Relaxed structures: TiSe2

Hydrostatic pressure was applied to TiSe2. The atoms and the lattice relaxed at each pressure.

TiSe2 (P-3m1), at 3 GPa, relaxed in PBE+D3(BJ) (VASP):
{"group": "P-3m1", "cell": {"a": 3.43, "c": 5.701}, "sites": [["Se", "2d", "1/3", "2/3", 0.7262], ["Ti", "1a", 0, 0, 0]]}

TiSe2 (P-3m1), at 4.5 GPa, relaxed in PBE+D3(BJ) (VASP):
{"group": "P-3m1", "cell": {"a": 3.407, "c": 5.651}, "sites": [["Se", "2d", "1/3", "2/3", 0.7233], ["Ti", "1a", 0, 0, 0]]}
